Relaxed structures: Zr3Au

Biaxial strain was applied to Zr3Au in the (110) plane. Positive strain is tensile. The atoms and the rest of the lattice relaxed, so that the only stress is the imposed one.

Zr3Au (Pm-3n), -2% biaxial strain in the (110) plane, relaxed in PBE:
{"group": "Cccm", "cell": {"a": 7.655, "b": 7.961, "c": 5.413}, "sites": [["Au", "4e", 0.25, 0.25, 0], ["Zr", "4b", 0, 0.5, 0.25], ["Zr", "8l", 0.1239, 0.1259, 0.5]]}

Zr3Au (Pm-3n), -1% biaxial strain in the (110) plane, relaxed in PBE:
{"group": "Cccm", "cell": {"a": 7.733, "b": 7.886, "c": 5.468}, "sites": [["Au", "4e", 0.25, 0.25, 0], ["Zr", "4b", 0, 0.5, 0.25], ["Zr", "8l", 0.1244, 0.1255, 0.5]]}

Zr3Au (Pm-3n), +1% biaxial strain in the (110) plane, relaxed in PBE:
{"group": "Cccm", "cell": {"a": 7.739, "b": 7.889, "c": 5.579}, "sites": [["Au", "4e", 0.25, 0.25, 0], ["Zr", "4b", 0, 0.5, 0.25], ["Zr", "8l", 0.1244, 0.1257, 0.5]]}

Zr3Au (Pm-3n), +2% biaxial strain in the (110) plane, relaxed in PBE:
{"group": "Cccm", "cell": {"a": 7.669, "b": 7.968, "c": 5.634}, "sites": [["Au", "4e", 0.25, 0.25, 0], ["Zr", "4b", 0, 0.5, 0.25], ["Zr", "8l", 0.1237, 0.1264, 0.5]]}

Zr3Au (Pm-3n), +2% biaxial strain in the (110) plane, other dimensions held, relaxed in PBE:
{"group": "Cccm", "cell": {"a": 7.811, "b": 7.968, "c": 5.634}, "sites": [["Au", "4e", 0.25, 0.25, 0], ["Zr", "4b", 0, 0.5, 0.25], ["Zr", "8l", 0.1242, 0.1259, 0.5]]}
